Relaxed structures: Mn2SeSO8

Biaxial strain was applied to Mn2SeSO8 in the (001) plane. Positive strain is tensile. Indices refer to the conventional cell of the ordered crystal (Amm2). The atoms and the rest of the lattice relaxed, so that the only stress is the imposed one.

Mn2SeSO8 (Amm2), -1% biaxial strain in the (001) plane, spin-polarized, relaxed in r2SCAN (VASP):
{"group": "Amm2", "cell": {"a": 6.716, "b": 5.389, "c": 8.243}, "sites": [["Mn", "4c", 0.2558, 0, 0.0036], ["O", "4c", 0.2063, 0, 0.7532], ["O", "4c", 0.3197, 0, 0.2543], ["O", "4d", 0, 0.2497, 0.0282], ["O", "4e", 0.5, 0.2249, 0.4601], ["S", "2b", 0.5, 0, 0.353], ["Se", "2a", 0, 0, 0.6482]]}

Mn2SeSO8 (Amm2), -1% biaxial strain in the (001) plane, spin-polarized, relaxed in PBE (VASP):
{"group": "Amm2", "cell": {"a": 6.854, "b": 5.444, "c": 8.373}, "sites": [["Mn", "4c", 0.2551, 0, 0.0035], ["O", "4c", 0.2044, 0, 0.7585], ["O", "4c", 0.3216, 0, 0.2496], ["O", "4d", 0, 0.2477, 0.033], ["O", "4e", 0.5, 0.225, 0.4549], ["S", "2b", 0.5, 0, 0.3483], ["Se", "2a", 0, 0, 0.6527]]}

Mn2SeSO8 (Amm2), +1% biaxial strain in the (001) plane, spin-polarized, relaxed in r2SCAN (VASP):
{"group": "Amm2", "cell": {"a": 6.852, "b": 5.498, "c": 8.095}, "sites": [["Mn", "4c", 0.2553, 0, 0.0038], ["O", "4c", 0.2032, 0, 0.7514], ["O", "4c", 0.3227, 0, 0.2553], ["O", "4d", 0, 0.2496, 0.5262], ["O", "4e", 0.5, 0.2224, 0.463], ["S", "2b", 0.5, 0, 0.356], ["Se", "2a", 0, 0, 0.6448]]}

Mn2SeSO8 (Amm2), +1% biaxial strain in the (001) plane, spin-polarized, relaxed in PBE (VASP):
{"group": "Amm2", "cell": {"a": 6.992, "b": 5.554, "c": 8.238}, "sites": [["Mn", "4c", 0.2543, 0, 0.0039], ["O", "4c", 0.2013, 0, 0.7577], ["O", "4c", 0.3247, 0, 0.2494], ["O", "4d", 0, 0.2488, 0.0321], ["O", "4e", 0.5, 0.2221, 0.4565], ["S", "2b", 0.5, 0, 0.3502], ["Se", "2a", 0, 0, 0.6504]]}

Mn2SeSO8 (Amm2), +2% biaxial strain in the (001) plane, spin-polarized, relaxed in r2SCAN (VASP):
{"group": "Amm2", "cell": {"a": 6.919, "b": 5.552, "c": 8.027}, "sites": [["Mn", "4c", 0.2551, 0, 0.0038], ["O", "4c", 0.2016, 0, 0.7507], ["O", "4c", 0.3242, 0, 0.2556], ["O", "4d", 0, 0.249, 0.5255], ["O", "4e", 0.5, 0.2211, 0.4642], ["S", "2b", 0.5, 0, 0.3573], ["Se", "2a", 0, 0, 0.6433]]}

Mn2SeSO8 (Amm2), +2% biaxial strain in the (001) plane, spin-polarized, relaxed in PBE (VASP):
{"group": "Amm2", "cell": {"a": 7.061, "b": 5.609, "c": 8.178}, "sites": [["Mn", "4c", 0.2538, 0, 0.0042], ["O", "4c", 0.1998, 0, 0.7576], ["O", "4c", 0.3262, 0, 0.2491], ["O", "4d", 0, 0.2497, 0.032], ["O", "4e", 0.5, 0.2205, 0.457], ["S", "2b", 0.5, 0, 0.3509], ["Se", "2a", 0, 0, 0.6496]]}

Mn2SeSO8 (Amm2), +2% biaxial strain in the (001) plane, other dimensions held, spin-polarized, relaxed in r2SCAN (VASP):
{"group": "Amm2", "cell": {"a": 6.919, "b": 5.552, "c": 8.167}, "sites": [["Mn", "4c", 0.2549, 0, 0.0038], ["O", "4c", 0.2006, 0, 0.7546], ["O", "4c", 0.3247, 0, 0.2521], ["O", "4d", 0, 0.2482, 0.5306], ["O", "4e", 0.5, 0.2206, 0.4586], ["S", "2b", 0.5, 0, 0.3528], ["Se", "2a", 0, 0, 0.6477]]}

Mn2SeSO8 (Amm2), +2% biaxial strain in the (001) plane, other dimensions held, spin-polarized, relaxed in PBE (VASP):
{"group": "Amm2", "cell": {"a": 7.061, "b": 5.609, "c": 8.303}, "sites": [["Mn", "4c", 0.2534, 0, 0.0043], ["O", "4c", 0.1988, 0, 0.7611], ["O", "4c", 0.3266, 0, 0.246], ["O", "4d", 0, 0.2496, 0.5365], ["O", "4e", 0.5, 0.2201, 0.4519], ["S", "2b", 0.5, 0, 0.3469], ["Se", "2a", 0, 0, 0.6534]]}
